Relaxed structures: TaW4Nb3

Shear strain was applied to TaW4Nb3 between [001] and [010]. The strain is the decrease of the right angle between them, in hundredths of a radian. Indices refer to the conventional cell of the ordered crystal (Cmmm). Only the atoms relaxed in the strained cells.

TaW4Nb3 (Cmmm), relaxed in AM05 (VASP):
{"group": "Cmmm", "cell": {"a": 3.191, "b": 4.534, "c": 18.165}, "sites": [["Nb", "2d", 0, 0, 0.5], ["Nb", "4l", 0, 0.5, 0.1306], ["Ta", "2a", 0, 0, 0], ["W", "4k", 0, 0, 0.2554], ["W", "4l", 0, 0.5, 0.3747]]}

TaW4Nb3 (Cmmm), +2.25% shear strain between [001] and [010], relaxed in r2SCAN (VASP):
{"group": "C2/m", "cell": {"a": 4.571, "b": 3.218, "c": 18.328, "beta": 91.29}, "sites": [["Nb", "2c", 0, 0, 0.5], ["Nb", "4i", 0.0052, 0.5, 0.869], ["Ta", "2a", 0, 0, 0], ["W", "4i", 0.0016, 0.5, 0.6254], ["W", "4i", 0.0045, 0, 0.7441]]}

TaW4Nb3 (Cmmm), +2.25% shear strain between [001] and [010], relaxed in PBEsol (GPAW):
{"group": "C2/m", "cell": {"a": 4.54, "b": 3.195, "c": 18.185, "beta": 91.29}, "sites": [["Nb", "2c", 0, 0, 0.5], ["Nb", "4i", 0.0046, 0.5, 0.8693], ["Ta", "2a", 0, 0, 0], ["W", "4i", 0.0014, 0.5, 0.6252], ["W", "4i", 0.0039, 0, 0.7446]]}

TaW4Nb3 (Cmmm), +2.25% shear strain between [001] and [010], relaxed in AM05 (VASP):
{"group": "C2/m", "cell": {"a": 4.534, "b": 3.191, "c": 18.166, "beta": 91.29}, "sites": [["Nb", "2c", 0, 0, 0.5], ["Nb", "4i", 0.0046, 0.5, 0.8693], ["Ta", "2a", 0, 0, 0], ["W", "4i", 0.0014, 0.5, 0.6253], ["W", "4i", 0.0039, 0, 0.7446]]}

TaW4Nb3 (Cmmm), +2.25% shear strain between [001] and [010], relaxed in PBE (SIESTA):
{"group": "C2/m", "cell": {"a": 4.594, "b": 3.234, "c": 18.399, "beta": 91.29}, "sites": [["Nb", "2c", 0, 0, 0.5], ["Nb", "4i", 0.0048, 0.5, 0.8692], ["Ta", "2a", 0, 0, 0], ["W", "4i", 0.0014, 0.5, 0.6252], ["W", "4i", 0.0041, 0, 0.7444]]}

TaW4Nb3 (Cmmm), +4.5% shear strain between [001] and [010], relaxed in r2SCAN (VASP):
{"group": "C2/m", "cell": {"a": 4.572, "b": 3.218, "c": 18.331, "beta": 92.58}, "sites": [["Nb", "2c", 0, 0, 0.5], ["Nb", "4i", 0.011, 0.5, 0.8689], ["Ta", "2a", 0, 0, 0], ["W", "4i", 0.0034, 0.5, 0.6253], ["W", "4i", 0.0093, 0, 0.7441]]}

TaW4Nb3 (Cmmm), +4.5% shear strain between [001] and [010], relaxed in PBEsol (GPAW):
{"group": "C2/m", "cell": {"a": 4.541, "b": 3.195, "c": 18.188, "beta": 92.58}, "sites": [["Nb", "2c", 0, 0, 0.5], ["Nb", "4i", 0.0094, 0.5, 0.8692], ["Ta", "2a", 0, 0, 0], ["W", "4i", 0.0027, 0.5, 0.6252], ["W", "4i", 0.0078, 0, 0.7445]]}

TaW4Nb3 (Cmmm), +4.5% shear strain between [001] and [010], relaxed in AM05 (VASP):
{"group": "C2/m", "cell": {"a": 4.535, "b": 3.191, "c": 18.169, "beta": 92.58}, "sites": [["Nb", "2c", 0, 0, 0.5], ["Nb", "4i", 0.0093, 0.5, 0.8693], ["Ta", "2a", 0, 0, 0], ["W", "4i", 0.0027, 0.5, 0.6253], ["W", "4i", 0.0076, 0, 0.7446]]}

TaW4Nb3 (Cmmm), +4.5% shear strain between [001] and [010], relaxed in PBE (SIESTA):
{"group": "C2/m", "cell": {"a": 4.595, "b": 3.234, "c": 18.403, "beta": 92.58}, "sites": [["Nb", "2c", 0, 0, 0.5], ["Nb", "4i", 0.0099, 0.5, 0.8692], ["Ta", "2a", 0, 0, 0], ["W", "4i", 0.0028, 0.5, 0.6252], ["W", "4i", 0.0081, 0, 0.7444]]}

TaW4Nb3 (Cmmm), +6.75% shear strain between [001] and [010], relaxed in r2SCAN (VASP):
{"group": "C2/m", "cell": {"a": 4.573, "b": 3.218, "c": 18.337, "beta": 93.87}, "sites": [["Nb", "2c", 0, 0, 0.5], ["Nb", "4i", 0.0182, 0.5, 0.8688], ["Ta", "2a", 0, 0, 0], ["W", "4i", 0.0056, 0.5, 0.6252], ["W", "4i", 0.0149, 0, 0.744]]}

TaW4Nb3 (Cmmm), +6.75% shear strain between [001] and [010], relaxed in PBEsol (GPAW):
{"group": "C2/m", "cell": {"a": 4.542, "b": 3.195, "c": 18.194, "beta": 93.87}, "sites": [["Nb", "2c", 0, 0, 0.5], ["Nb", "4i", 0.0152, 0.5, 0.8691], ["Ta", "2a", 0, 0, 0], ["W", "4i", 0.0043, 0.5, 0.6252], ["W", "4i", 0.0122, 0, 0.7445]]}

TaW4Nb3 (Cmmm), +6.75% shear strain between [001] and [010], relaxed in AM05 (VASP):
{"group": "C2/m", "cell": {"a": 4.537, "b": 3.191, "c": 18.175, "beta": 93.87}, "sites": [["Nb", "2c", 0, 0, 0.5], ["Nb", "4i", 0.0152, 0.5, 0.8691], ["Ta", "2a", 0, 0, 0], ["W", "4i", 0.0044, 0.5, 0.6252], ["W", "4i", 0.0122, 0, 0.7445]]}

TaW4Nb3 (Cmmm), +6.75% shear strain between [001] and [010], relaxed in PBE (SIESTA):
{"group": "C2/m", "cell": {"a": 4.596, "b": 3.234, "c": 18.409, "beta": 93.87}, "sites": [["Nb", "2c", 0, 0, 0.5], ["Nb", "4i", 0.016, 0.5, 0.869], ["Ta", "2a", 0, 0, 0], ["W", "4i", 0.0047, 0.5, 0.6252], ["W", "4i", 0.0128, 0, 0.7444]]}
